Computed properties of AcZn2VN4 (I-42m)

The starting structure is a calculated one from the Alexandria database (agm004774682).

Method
We optimised the atoms and lattice with plane-wave HSE06 in our DFT code, keeping the symmetry. We then ran r2SCAN+SOC (our DFT code) on the result. For comparison we relaxed it with r2SCAN (our DFT code) and the machine-learned potential SevenNet-0.

Computing times, on virtual CPUs of a shared AMD EPYC server
Method | k-points | One run
HSE06 (our DFT code) | 7×7×7 | 96 s on 8 CPUs
HSE06 (VASP) | 3×3×3 | not given
r2SCAN (our DFT code) | 7×7×7 | 71 s on 1 CPU
r2SCAN+SOC (our DFT code) | 7×7×7 | 2.3 min on 1 CPU
SevenNet-0 | n/a | under 1 s on 1 CPU
One run is the wall time to compute the 8-atom cell from scratch, at fixed geometry with those k-points, plus any analysis of its bands, orbitals and charges, which differs between methods. Semilocal runs correct the energies, forces and stresses of HSE06 (VASP) for a coarse k-mesh, and a single run's time leaves them out.

Structure
The crystal is tetragonal (I-42m). Its primitive cell in POSCAR format:
AcZn2VN4
1.0
-2.6827 -2.6827 3.6675
2.6827 2.6827 3.6675
-2.6827 2.6827 -3.6675
N V Zn Ac
4 1 2 1
Direct
0.1629 0.5465 0
0.4535 0.4535 0.6164
0.5465 0.1629 0
0.8371 0.8371 0.3836
0.5 0.5 0
0.25 0.75 0.5
0.75 0.25 0.5
0 0 0

Ac has 4 N at 2.57 Å; V has 4 N at 1.80 Å; Zn has 4 N at 2.09 Å.

Stability
At 0 K, PBEsol in our DFT code finds no imaginary vibration at the zone centre.

Properties
Property | Method and value
Band gap (eV) | HSE06 gives 2.39, r2SCAN gives 1.44, r2SCAN+SOC gives 1.45
Formation energy (eV/atom) | HSE06 gives −0.716, r2SCAN gives −0.835, SevenNet-0 gives −0.707
Volume per atom (Å³) | HSE06 gives 13.20, r2SCAN gives 13.24, SevenNet-0 gives 13.30
Bulk modulus (GPa) | SevenNet-0 gives 121
Harmonic-mean electron mass (m_e) | r2SCAN gives 0.944, r2SCAN+SOC gives 0.917
Harmonic-mean hole mass (m_e) | r2SCAN gives 0.70, r2SCAN+SOC gives 0.70
Shear modulus (GPa) | SevenNet-0 gives 38

In HSE06 the gap is indirect.